Tm2CoPbGe (C2/m)

The starting structure is that of Ho2RhGe2 (C2/m), with Ho replaced by Tm, Rh replaced by Co, and the Ge on one of its sites replaced by Pb.

VASP relaxed the atoms and the lattice in PBE, with PBE PAW potentials (Co, Ge_d, Tm_3, Pb_d), a 520 eV cutoff, Gaussian smearing of 0.1 eV and 7×7×3 k-points along the computed cell's own vectors. The spins are collinear and spin–orbit coupling is left out, so no moment has an orbital part. An atom's moment is the part within a sphere round it, so the atoms' moments needn't add up to the cell's.

Computing times, on virtual CPUs of a shared Intel Xeon server
Method | k-points | Work | Runs | Total CPU time
PBE (VASP) | 7×7×3 | 1 cell of 10 atoms, relaxed | 7 | 13 h
A total includes any relaxation, mostly from another method's geometry, and further runs for band edges, spin states, other properties or references, whose cells and meshes can differ.

The 4f electrons of Tm are frozen in the core, as in Tm³⁺, so no computed moment includes theirs. By Hund's rules the free ion has 7 μB, from spin and orbit together, and a crystal's field can lower that. The PBE formation energy is against the pure elements, each relaxed by the same method, and has no fitted corrections. In a test on known compounds, such values lay typically 0.05 eV per atom from measured enthalpies, and over 0.18 in one case of ten. It doesn't show whether the crystal is stable against other compounds.

The crystal is monoclinic (C2/m). Its 10-atom cell in extended XYZ format, in Å:
10
Lattice="5.2885 -2.1076 0.0997 5.2885 2.1076 0.0997 -4.546 0 9.5202" pbc="T T T"
Co 6.024 0 3.033
Co 0.006 0 6.686
Ge 4.528 0 1.165
Ge 1.503 0 8.555
Tm 1.442 0 1.081
Tm 4.589 0 8.638
Tm 9.089 0 3.133
Tm -3.058 0 6.587
Pb 1.557 0 4.288
Pb 4.474 0 5.431

Spin moments in μB, without the 4f electrons of Tm, in the same order of atoms:
PBE: 0.00 0.00 0.00 0.00 0.00 0.00 0.00 0.00 0.00 0.00

Net spin moment of the 10-atom cell, without the 4f electrons of Tm: PBE gives 0.00 μB
Formation energy: PBE gives −0.500 eV/atom
Volume: PBE gives 21.41 Å³ per atom

In PBE the state given has no atom with a moment of 0.1 μB or more, and no gap or one of under 0.1 eV. Its spins started with sizes of 2.5 μB on Co. The crystal was first relaxed from a start with parallel spins, and two other patterns of signs were then tried at that geometry. Both ended with much the same moments as the first. An order that wasn't tried may lie lower. The relaxation kept the symmetry of the atoms and their starting spins. Any distortions of under 0.02 Å were then averaged out.